Crystal record: GaBN2 (R3m)

The starting structure is that of BN (F-43m), with 1/2 of the B replaced by Ga in one ordered arrangement.

How was it computed?
r2SCAN: meta-GGA DFT (VASP), gave the structure
G0W0@PBE: many-body GW (VASP), at the r2SCAN geometry
PBEsol: plane-wave DFT (VASP), relaxed for itself

Computing times, on virtual CPUs of a shared AMD EPYC server
Method | k-points | One run
r2SCAN (VASP) | 12×12×12 | not given
PBEsol (VASP) | 12×12×12 | not given
MS2 (GPAW) | 12×12×12 | 4.5 min on 8 CPUs
HSE06@PBE (GPAW) | 7×7×7 | 8.2 min on 2 CPUs
G0W0@PBE (VASP) | 6×6×6 | not given
One run is the wall time to compute the 4-atom cell from scratch, at fixed geometry with those k-points, plus any analysis of its bands, orbitals and charges, which differs between methods.

The G0W0@PBE gap is rough, as its k-mesh is coarse.

What does the calculation predict?
Property | r2SCAN | G0W0@PBE | PBEsol
Band gap (eV) | 3.36 | 4.09 | 2.76
Formation energy (eV/atom) | −0.595 | n/a | −0.601
Volume per atom (Å³) | 8.64 | n/a | 8.56
Mean static permittivity | n/a | n/a | 10.9
Bulk modulus (GPa) | n/a | n/a | 246

In r2SCAN the gap is indirect; the valence edge is mainly N p; the conduction edge is mainly Ga p, B p and N s. Local-orbital LDA in the program CP2K disagrees on the formation energy, giving −0.809 eV/atom. MS2 in the program GPAW disagrees on the formation energy, giving −0.389 eV/atom.

What is known of its stability?
At 0 K, r2SCAN finds no imaginary vibration at the zone centre.

Where are the atoms?
Trigonal, R3m (No. 160, hexagonal axes), with a = 2.894 Å, c = 14.297 Å
B 3a (0, 0, 0.4949)
N 3a (0, 0, 0.8651), 3a (0, 0, 0.3904)
Ga 3a (0, 0, 0.9996)